Relaxed structures: GaAl3N4

Hydrostatic pressure was applied to GaAl3N4. The atoms and the lattice relaxed at each pressure.

GaAl3N4 (P3m1), relaxed in r2SCAN (VASP):
{"group": "P3m1", "cell": {"a": 3.125, "c": 10.074}, "sites": [["Al", "1a", 0, 0, 0.7499], ["Al", "1c", "2/3", "1/3", 0.5034], ["Al", "1c", "2/3", "1/3", 0.9961], ["Ga", "1a", 0, 0, 0.2506], ["N", "1a", 0, 0, 0.4462], ["N", "1a", 0, 0, 0.938], ["N", "1c", "2/3", "1/3", 0.1842], ["N", "1c", "2/3", "1/3", 0.6916]]}

GaAl3N4 (P3m1), relaxed in vdW-DF3-opt2 (Quantum ESPRESSO):
{"group": "P3m1", "cell": {"a": 3.142, "c": 10.14}, "sites": [["Al", "1a", 0, 0, 0.7499], ["Al", "1c", "2/3", "1/3", 0.503], ["Al", "1c", "2/3", "1/3", 0.9964], ["Ga", "1a", 0, 0, 0.251], ["N", "1a", 0, 0, 0.4457], ["N", "1a", 0, 0, 0.9381], ["N", "1c", "2/3", "1/3", 0.1847], ["N", "1c", "2/3", "1/3", 0.6913]]}

GaAl3N4 (P3m1), at 5 GPa, relaxed in r2SCAN (VASP):
{"group": "P3m1", "cell": {"a": 3.102, "c": 9.991}, "sites": [["Al", "1a", 0, 0, 0.7498], ["Al", "1c", "2/3", "1/3", 0.5034], ["Al", "1c", "2/3", "1/3", 0.9959], ["Ga", "1a", 0, 0, 0.2506], ["N", "1a", 0, 0, 0.4463], ["N", "1a", 0, 0, 0.9381], ["N", "1c", "2/3", "1/3", 0.1841], ["N", "1c", "2/3", "1/3", 0.6917]]}

GaAl3N4 (P3m1), at 5 GPa, relaxed in PBEsol (VASP):
{"group": "P3m1", "cell": {"a": 3.106, "c": 9.994}, "sites": [["Al", "1a", 0, 0, 0.7497], ["Al", "1c", "2/3", "1/3", 0.5029], ["Al", "1c", "2/3", "1/3", 0.9962], ["Ga", "1a", 0, 0, 0.2507], ["N", "1a", 0, 0, 0.4456], ["N", "1a", 0, 0, 0.9384], ["N", "1c", "2/3", "1/3", 0.185], ["N", "1c", "2/3", "1/3", 0.6916]]}

GaAl3N4 (P3m1), at 5 GPa, relaxed in vdW-DF3-opt2 (Quantum ESPRESSO):
{"group": "P3m1", "cell": {"a": 3.117, "c": 10.051}, "sites": [["Al", "1a", 0, 0, 0.7498], ["Al", "1c", "2/3", "1/3", 0.5029], ["Al", "1c", "2/3", "1/3", 0.9962], ["Ga", "1a", 0, 0, 0.251], ["N", "1a", 0, 0, 0.4458], ["N", "1a", 0, 0, 0.9382], ["N", "1c", "2/3", "1/3", 0.1847], ["N", "1c", "2/3", "1/3", 0.6914]]}

GaAl3N4 (P3m1), at 5 GPa, relaxed in LDA (SIESTA):
{"group": "P3m1", "cell": {"a": 3.082, "c": 9.94}, "sites": [["Al", "1a", 0, 0, 0.7499], ["Al", "1c", "2/3", "1/3", 0.5033], ["Al", "1c", "2/3", "1/3", 0.9961], ["Ga", "1a", 0, 0, 0.2509], ["N", "1a", 0, 0, 0.4459], ["N", "1a", 0, 0, 0.938], ["N", "1c", "2/3", "1/3", 0.1843], ["N", "1c", "2/3", "1/3", 0.6916]]}

GaAl3N4 (P3m1), at 10 GPa, relaxed in r2SCAN (VASP):
{"group": "P3m1", "cell": {"a": 3.081, "c": 9.916}, "sites": [["Al", "1a", 0, 0, 0.7497], ["Al", "1c", "2/3", "1/3", 0.5034], ["Al", "1c", "2/3", "1/3", 0.9958], ["Ga", "1a", 0, 0, 0.2507], ["N", "1a", 0, 0, 0.4464], ["N", "1a", 0, 0, 0.9381], ["N", "1c", "2/3", "1/3", 0.1841], ["N", "1c", "2/3", "1/3", 0.6918]]}

GaAl3N4 (P3m1), at 10 GPa, relaxed in PBEsol (VASP):
{"group": "P3m1", "cell": {"a": 3.085, "c": 9.914}, "sites": [["Al", "1a", 0, 0, 0.7496], ["Al", "1c", "2/3", "1/3", 0.5028], ["Al", "1c", "2/3", "1/3", 0.996], ["Ga", "1a", 0, 0, 0.2507], ["N", "1a", 0, 0, 0.4457], ["N", "1a", 0, 0, 0.9384], ["N", "1c", "2/3", "1/3", 0.185], ["N", "1c", "2/3", "1/3", 0.6917]]}

GaAl3N4 (P3m1), at 10 GPa, relaxed in vdW-DF3-opt2 (Quantum ESPRESSO):
{"group": "P3m1", "cell": {"a": 3.095, "c": 9.969}, "sites": [["Al", "1a", 0, 0, 0.7497], ["Al", "1c", "2/3", "1/3", 0.5029], ["Al", "1c", "2/3", "1/3", 0.9961], ["Ga", "1a", 0, 0, 0.251], ["N", "1a", 0, 0, 0.4459], ["N", "1a", 0, 0, 0.9382], ["N", "1c", "2/3", "1/3", 0.1847], ["N", "1c", "2/3", "1/3", 0.6915]]}

GaAl3N4 (P3m1), at 10 GPa, relaxed in LDA (SIESTA):
{"group": "P3m1", "cell": {"a": 3.061, "c": 9.865}, "sites": [["Al", "1a", 0, 0, 0.7498], ["Al", "1c", "2/3", "1/3", 0.5033], ["Al", "1c", "2/3", "1/3", 0.9959], ["Ga", "1a", 0, 0, 0.251], ["N", "1a", 0, 0, 0.4461], ["N", "1a", 0, 0, 0.938], ["N", "1c", "2/3", "1/3", 0.1842], ["N", "1c", "2/3", "1/3", 0.6917]]}

GaAl3N4 (P3m1), at 15 GPa, relaxed in r2SCAN (VASP):
{"group": "P3m1", "cell": {"a": 3.062, "c": 9.845}, "sites": [["Al", "1a", 0, 0, 0.7496], ["Al", "1c", "2/3", "1/3", 0.5033], ["Al", "1c", "2/3", "1/3", 0.9956], ["Ga", "1a", 0, 0, 0.2508], ["N", "1a", 0, 0, 0.4465], ["N", "1a", 0, 0, 0.9381], ["N", "1c", "2/3", "1/3", 0.1841], ["N", "1c", "2/3", "1/3", 0.6919]]}

GaAl3N4 (P3m1), at 15 GPa, relaxed in PBEsol (VASP):
{"group": "P3m1", "cell": {"a": 3.065, "c": 9.84}, "sites": [["Al", "1a", 0, 0, 0.7495], ["Al", "1c", "2/3", "1/3", 0.5028], ["Al", "1c", "2/3", "1/3", 0.9959], ["Ga", "1a", 0, 0, 0.2507], ["N", "1a", 0, 0, 0.4459], ["N", "1a", 0, 0, 0.9385], ["N", "1c", "2/3", "1/3", 0.185], ["N", "1c", "2/3", "1/3", 0.6918]]}

GaAl3N4 (P3m1), at 15 GPa, relaxed in vdW-DF3-opt2 (Quantum ESPRESSO):
{"group": "P3m1", "cell": {"a": 3.075, "c": 9.893}, "sites": [["Al", "1a", 0, 0, 0.7496], ["Al", "1c", "2/3", "1/3", 0.5029], ["Al", "1c", "2/3", "1/3", 0.9959], ["Ga", "1a", 0, 0, 0.251], ["N", "1a", 0, 0, 0.446], ["N", "1a", 0, 0, 0.9383], ["N", "1c", "2/3", "1/3", 0.1847], ["N", "1c", "2/3", "1/3", 0.6916]]}

GaAl3N4 (P3m1), at 15 GPa, relaxed in LDA (SIESTA):
{"group": "P3m1", "cell": {"a": 3.041, "c": 9.796}, "sites": [["Al", "1a", 0, 0, 0.7497], ["Al", "1c", "2/3", "1/3", 0.5033], ["Al", "1c", "2/3", "1/3", 0.9957], ["Ga", "1a", 0, 0, 0.251], ["N", "1a", 0, 0, 0.4462], ["N", "1a", 0, 0, 0.938], ["N", "1c", "2/3", "1/3", 0.1842], ["N", "1c", "2/3", "1/3", 0.6918]]}

GaAl3N4 (P3m1), at 20 GPa, relaxed in r2SCAN (VASP):
{"group": "P3m1", "cell": {"a": 3.045, "c": 9.779}, "sites": [["Al", "1a", 0, 0, 0.7495], ["Al", "1c", "2/3", "1/3", 0.5033], ["Al", "1c", "2/3", "1/3", 0.9954], ["Ga", "1a", 0, 0, 0.2508], ["N", "1a", 0, 0, 0.4467], ["N", "1a", 0, 0, 0.9382], ["N", "1c", "2/3", "1/3", 0.1841], ["N", "1c", "2/3", "1/3", 0.692]]}

GaAl3N4 (P3m1), at 20 GPa, relaxed in PBEsol (VASP):
{"group": "P3m1", "cell": {"a": 3.047, "c": 9.771}, "sites": [["Al", "1a", 0, 0, 0.7494], ["Al", "1c", "2/3", "1/3", 0.5028], ["Al", "1c", "2/3", "1/3", 0.9957], ["Ga", "1a", 0, 0, 0.2507], ["N", "1a", 0, 0, 0.446], ["N", "1a", 0, 0, 0.9385], ["N", "1c", "2/3", "1/3", 0.1849], ["N", "1c", "2/3", "1/3", 0.692]]}

GaAl3N4 (P3m1), at 20 GPa, relaxed in vdW-DF3-opt2 (Quantum ESPRESSO):
{"group": "P3m1", "cell": {"a": 3.056, "c": 9.823}, "sites": [["Al", "1a", 0, 0, 0.7495], ["Al", "1c", "2/3", "1/3", 0.5029], ["Al", "1c", "2/3", "1/3", 0.9958], ["Ga", "1a", 0, 0, 0.251], ["N", "1a", 0, 0, 0.4461], ["N", "1a", 0, 0, 0.9383], ["N", "1c", "2/3", "1/3", 0.1847], ["N", "1c", "2/3", "1/3", 0.6917]]}

GaAl3N4 (P3m1), at 20 GPa, relaxed in LDA (SIESTA):
{"group": "P3m1", "cell": {"a": 3.024, "c": 9.73}, "sites": [["Al", "1a", 0, 0, 0.7496], ["Al", "1c", "2/3", "1/3", 0.5034], ["Al", "1c", "2/3", "1/3", 0.9955], ["Ga", "1a", 0, 0, 0.251], ["N", "1a", 0, 0, 0.4464], ["N", "1a", 0, 0, 0.9381], ["N", "1c", "2/3", "1/3", 0.1841], ["N", "1c", "2/3", "1/3", 0.6919]]}
